Relaxed structures: MgZn3STe3

One point defect at a time was put into MgZn3STe3: Mg vacancy; S vacancy; S-on-Te antisite (next to 1 Mg and 3 Zn). The perfect cell has 32 atoms. Its lattice was held, and the atoms relaxed.

A neutral Mg vacancy in MgZn3STe3 (Amm2), 32-atom cell, spin-polarized, relaxed in r2SCAN:
{"group": "Imm2", "cell": {"a": 8.53, "b": 17.047, "c": 12.066}, "sites": [["Mg", "2a", 0, 0, 0.7511], ["Mg", "4d", 0, 0.2506, 0.752], ["S", "4d", 0, 0.1257, 0.3722], ["S", "4d", 0, 0.3761, 0.3776], ["Te", "4c", 0.2351, 0.5, 0.6375], ["Te", "4c", 0.2422, 0.5, 0.1202], ["Te", "4d", 0, 0.1244, 0.8919], ["Te", "4d", 0, 0.3901, 0.8661], ["Te", "8e", 0.2418, 0.2529, 0.1188], ["Zn", "2a", 0, 0, 0.2573], ["Zn", "2b", 0, 0.5, 0.2657], ["Zn", "4d", 0, 0.2505, 0.264], ["Zn", "8e", 0.2258, 0.3785, 0.5002], ["Zn", "8e", 0.2358, 0.1228, 0.4843]]}

A neutral Mg vacancy in MgZn3STe3 (Amm2), 32-atom cell, spin-polarized, relaxed in PBEsol (doubtful):
{"group": "Imm2", "cell": {"a": 8.473, "b": 16.907, "c": 11.988}, "sites": [["Mg", "2a", 0, 0, 0.7488], ["Mg", "4d", 0, 0.2489, 0.7553], ["S", "4d", 0, 0.1258, 0.3713], ["S", "4d", 0, 0.3763, 0.3775], ["Te", "4c", 0.227, 0.5, 0.642], ["Te", "4c", 0.2397, 0.5, 0.1176], ["Te", "4d", 0, 0.1222, 0.8964], ["Te", "4d", 0, 0.3931, 0.861], ["Te", "8e", 0.2419, 0.253, 0.1187], ["Zn", "2a", 0, 0, 0.2557], ["Zn", "2b", 0, 0.5, 0.266], ["Zn", "4d", 0, 0.2503, 0.264], ["Zn", "8e", 0.2232, 0.3795, 0.5022], ["Zn", "8e", 0.2386, 0.1237, 0.4814]]}

A neutral S vacancy in MgZn3STe3 (Amm2), 32-atom cell, relaxed in r2SCAN:
31
Lattice="0 -8.5299 0 8.5233 -4.265 6.0331 -8.5233 4.265 6.0331" pbc="T T T"
S -2.021 -4.289 1.526
Zn 0.1 -4.285 2.88
Mg -0.085 -8.445 3.035
Zn -3.524 -4.262 3.302
Te -0.003 -2.174 4.48
Te 4.238 -2.174 4.48
Te -4.259 -2.08 4.529
Te -4.225 -6.383 4.643
Te 0.084 -6.316 4.675
Te 4.151 -6.316 4.675
Zn 2.118 -7.708 5.901
Zn 6.322 -10.484 6.067
Zn -6.406 -2.007 6.109
Zn -2.086 -1.954 6.067
Zn -2.071 -6.57 6.169
Zn 6.307 -6.57 6.169
Zn 2.118 -1.597 6.165
Zn -6.406 2.051 6.186
Te 2.118 -4.003 7.194
Te -2.13 -4.222 7.394
Te 6.365 -4.222 7.394
Te -6.406 -4.214 7.489
S -6.406 -0.004 7.503
S -2.267 -0.024 7.56
Mg 0.104 -4.169 8.89
Mg 4.132 -4.17 8.89
Zn -4.388 -0.02 8.913
Mg -4.203 -4.18 9.068
Zn -0.763 0.003 9.335
Te -0.029 -6.345 10.562
Te -0.063 -2.118 10.677

A neutral S vacancy in MgZn3STe3 (Amm2), 32-atom cell, relaxed in PBEsol:
31
Lattice="0 -8.4726 0 8.4533 -4.2363 5.9939 -8.4533 4.2363 5.9939" pbc="T T T"
S -2.001 -4.265 1.517
Zn 0.092 -4.255 2.843
Mg -0.094 -8.358 3.043
Zn -3.488 -4.229 3.298
Te 0.002 -2.163 4.448
Te 4.199 -2.163 4.448
Te -4.22 -2.055 4.509
Te -4.194 -6.347 4.619
Te 0.102 -6.235 4.677
Te 4.099 -6.235 4.677
Zn 2.1 -7.687 5.834
Zn 6.265 -10.409 6.032
Zn -2.064 -1.937 6.032
Zn -2.056 -6.539 6.132
Zn 6.256 -6.539 6.132
Zn -6.353 -1.997 6.075
Zn 2.1 -1.617 6.105
Zn -6.353 2.037 6.159
Te 2.1 -4.028 7.07
Te -2.119 -4.198 7.336
Te 6.319 -4.198 7.336
Te -6.353 -4.185 7.453
S -6.353 -0.006 7.455
S -2.251 -0.028 7.511
Mg 0.123 -4.14 8.811
Mg 4.077 -4.14 8.811
Zn -4.344 -0.018 8.837
Mg -4.159 -4.121 9.037
Zn -0.764 0.007 9.292
Te -0.033 -6.291 10.503
Te -0.059 -2.111 10.613

A neutral S-on-Te antisite (next to 1 Mg and 3 Zn) in MgZn3STe3 (Amm2), 32-atom cell, relaxed in r2SCAN:
32
Lattice="0 -8.5299 0 8.5233 -4.265 6.0331 -8.5233 4.265 6.0331" pbc="T T T"
S -2.119 -4.223 1.557
S 2.119 -4.223 1.557
Zn 0 -4.144 2.987
Mg 0 -0.22 3.189
Te 0 -6.355 4.525
Te -4.274 -6.329 4.57
Te 4.274 -6.329 4.57
Te -4.257 -2.183 4.579
S 0 -2.215 4.573
Te 4.257 -2.183 4.579
Zn -1.969 -1.988 5.969
Zn 1.969 -1.988 5.969
Zn -2.109 -6.573 6.105
Zn 2.109 -6.573 6.105
Zn 6.394 -6.54 6.145
Zn -6.394 1.99 6.145
Zn 6.406 -10.488 6.193
Zn -6.406 -1.958 6.193
Te -2.086 -4.239 7.362
Te 2.086 -4.239 7.362
S 2.085 -8.558 7.473
Te -6.43 -4.274 7.507
Te 6.43 -4.274 7.507
S -2.085 -0.028 7.473
Zn 0 -0.002 8.842
Zn 4.245 -8.523 8.877
Zn -4.245 0.007 8.877
Mg -4.206 -4.254 9.021
Mg 4.206 -4.254 9.021
Mg 0 -4.266 9.064
Te 0 -6.468 10.623
Te 0 -2.055 10.607

A neutral S-on-Te antisite (next to 1 Mg and 3 Zn) in MgZn3STe3 (Amm2), 32-atom cell, relaxed in PBEsol:
32
Lattice="0 -8.4726 0 8.4533 -4.2363 5.9939 -8.4533 4.2363 5.9939" pbc="T T T"
S -2.102 -4.191 1.55
S 2.102 -4.191 1.55
Zn 0 -4.113 2.961
Mg 0 -0.227 3.178
Te -4.238 -6.275 4.544
Te 0 -6.307 4.492
Te 4.238 -6.275 4.544
Te -4.225 -2.179 4.557
S 0 -2.22 4.552
Te 4.225 -2.179 4.557
Zn -1.953 -1.969 5.928
Zn 1.953 -1.969 5.928
Zn -2.09 -6.536 6.063
Zn 2.09 -6.536 6.063
Zn 6.34 -6.497 6.108
Zn -6.34 1.976 6.108
Zn 6.352 -10.408 6.157
Zn -6.352 -1.935 6.157
Te -2.065 -4.213 7.298
Te 2.065 -4.213 7.298
S 2.07 -8.503 7.425
S -2.07 -0.031 7.425
Te -6.379 -4.24 7.45
Te 6.379 -4.24 7.45
Zn 4.204 -8.466 8.81
Zn -4.204 0.007 8.81
Zn 0 -0.003 8.779
Mg -4.165 -4.226 8.967
Mg 0 -4.239 9.014
Mg 4.165 -4.226 8.967
Te 0 -2.029 10.544
Te 0 -6.438 10.562
